Relaxed structures: Nb2Al3

Films of Nb2Al3 were cut with (001), (100) or (110) faces. Each has the bulk's composition, and bare surfaces. Indices refer to the conventional cell of the ordered crystal (C2/m). On the tetragonal axes of the simpler crystal in which Al and Nb aren't told apart, (001) is of the type {310}, (100) is of the type {210} and (110) is of the type {215}. The in-plane lattice was held at the bulk's, and all atoms relaxed.

The (001) surface of Nb2Al3 (C2/m), 14.3 Å film, relaxed in r2SCAN (VASP):
15
Lattice="3.6625 0 0 -1.8312 4.7148 0 0 0 26.1871" pbc="T T F"
Nb 1.831 3.672 6.667
Al 0 1.627 7.338
Al 0 4.368 8.36
Al 1.831 2.478 9.232
Nb 0 0.472 10.131
Nb 0 3.295 11.273
Al 1.831 1.299 12.134
Al 1.831 4.056 13.094
Al 0 2.099 14.053
Nb 1.831 0.102 14.914
Nb 1.831 2.926 16.056
Al 0 0.92 16.955
Al 0 3.744 17.827
Al 1.831 1.77 18.85
Nb 1.831 4.44 19.52

The (001) surface of Nb2Al3 (C2/m), 14.3 Å film, relaxed in PBEsol (Quantum ESPRESSO):
15
Lattice="3.6335 0 0 -1.8168 4.7037 0 0 0 26.1871" pbc="T T F"
Nb 1.817 3.641 6.686
Al 0 1.606 7.324
Al 0 4.351 8.374
Al 1.817 2.454 9.249
Nb 0 0.451 10.138
Nb 0 3.285 11.274
Al 1.817 1.294 12.124
Al 1.817 4.046 13.094
Al 0 2.095 14.063
Nb 1.817 0.104 14.913
Nb 1.817 2.938 16.05
Al 0 0.936 16.938
Al 0 3.742 17.813
Al 1.817 1.783 18.863
Nb 1.817 4.452 19.501

The (110) surface of Nb2Al3 (C2/m), 9.7 Å film, relaxed in r2SCAN (VASP):
15
Lattice="5.0579 -0.0084 0 -0.972 5.0426 0 0 0 22.0378" pbc="T T F"
Nb 3.013 3.496 6.643
Al 0.427 4.601 7.11
Al 3.97 0.927 7.63
Al 1.307 2.261 8.44
Nb 3.818 3.326 9.083
Nb 1.453 4.824 9.724
Al -0.128 0.882 10.355
Al 2.43 2.123 11.019
Al -0.07 3.372 11.683
Nb 2.435 4.464 12.314
Nb 1.043 0.919 12.954
Al 3.553 1.984 13.598
Al 0.89 3.318 14.407
Al 3.461 4.687 14.928
Nb 1.847 0.749 15.395

The (110) surface of Nb2Al3 (C2/m), 9.7 Å film, relaxed in PBEsol (Quantum ESPRESSO):
15
Lattice="5.0423 -0.0021 0 -0.9627 5.0338 0 0 0 22.0378" pbc="T T F"
Nb 3.007 3.505 6.692
Al 0.431 4.605 7.135
Al 3.946 0.951 7.633
Al 1.31 2.252 8.451
Nb 3.819 3.323 9.101
Nb 1.464 4.812 9.732
Al -0.121 0.865 10.351
Al 2.425 2.122 11.019
Al -0.071 3.382 11.687
Nb 2.423 4.467 12.306
Nb 1.032 0.921 12.937
Al 3.54 1.992 13.587
Al 0.905 3.294 14.404
Al 3.457 4.674 14.903
Nb 1.843 0.739 15.346
